Trigonal CsTlO2 from first principles

This crystal was built from KTlO2 (R3m) by replacing K by Cs.

The geometry is from r2SCAN (VASP, 520 eV cutoff) under symmetry constraints. Single-point runs followed with the hybrid HSE06 (VASP).

Computing times, on virtual CPUs of a shared Intel Xeon server
Method | k-points | One run
r2SCAN (VASP) | 10×10×10 | 2.4 min on 1 CPU
r2SCAN+rVV10 (VASP) | 10×10×10 | 7.1 min on 1 CPU
HSE06 (VASP) | 5×5×5 | 4.9 min on 8 CPUs
DD-RSH-CAM (VASP) | 5×5×5 | 4.3 min on 8 CPUs
One run is the wall time to compute the 4-atom cell from scratch, at fixed geometry with those k-points, plus any analysis of its bands, orbitals and charges, which differs between methods. One run of DD-RSH-CAM (VASP) leaves out the run for its permittivity.

Spin-orbit coupling is left out of the properties listed below, though the crystal holds Tl. For the thermal conductivity, force constants were fitted to randomly displaced supercells, with k-meshes of their own, for the phonons' Boltzmann equation with three-phonon, four-phonon and isotope scattering. The crystal is perfect, ordered and at its 0 K volume, and conduction and scattering by electrons are left out. With r2SCAN or PBEsol, half of about 90 measured crystals came within a fifth and nine in ten within a factor of 2, not counting the softest and most anharmonic, for which no value is given. Heat that tunnels between modes is added, by Wigner's formula. Where no program gave Born charges under r2SCAN, PBEsol's were used, which in eleven tests changed a value by up to 4%. A learned potential lacks long-range dipole forces, and is typically 10 to 25% from DFT.

The crystal is trigonal (R3m). Its primitive cell in JSON:
{"lattice_angstrom": [[-3.5404, 0.0, 0.0], [1.7702, -3.0661, 0.0], [1.7702, 1.022, 6.8215]], "species": ["O", "O", "Cs", "Tl"], "fractional": [[0.8772, 0.4386, 0.3159], [0.4389, 0.2195, 0.6584], [0.9994, 0.9997, 0.9991], [0.6589, 0.8294, 0.4883]]}

Method | Band gap (eV) | Formation energy (eV/atom) | Volume per atom (Å³) | Mean lattice thermal conductivity at 300 K (W/(m K))
r2SCAN | 1.40 | −1.058 | 18.51 | 3.40
HSE06 | 2.11 | n/a | n/a | n/a

In r2SCAN the gap is indirect; the valence edge is mainly O p. The hybrid DD-RSH-CAM in the program VASP disagrees on the band gap, giving 2.72 eV.

At 0 K, r2SCAN finds no imaginary vibration at the zone centre.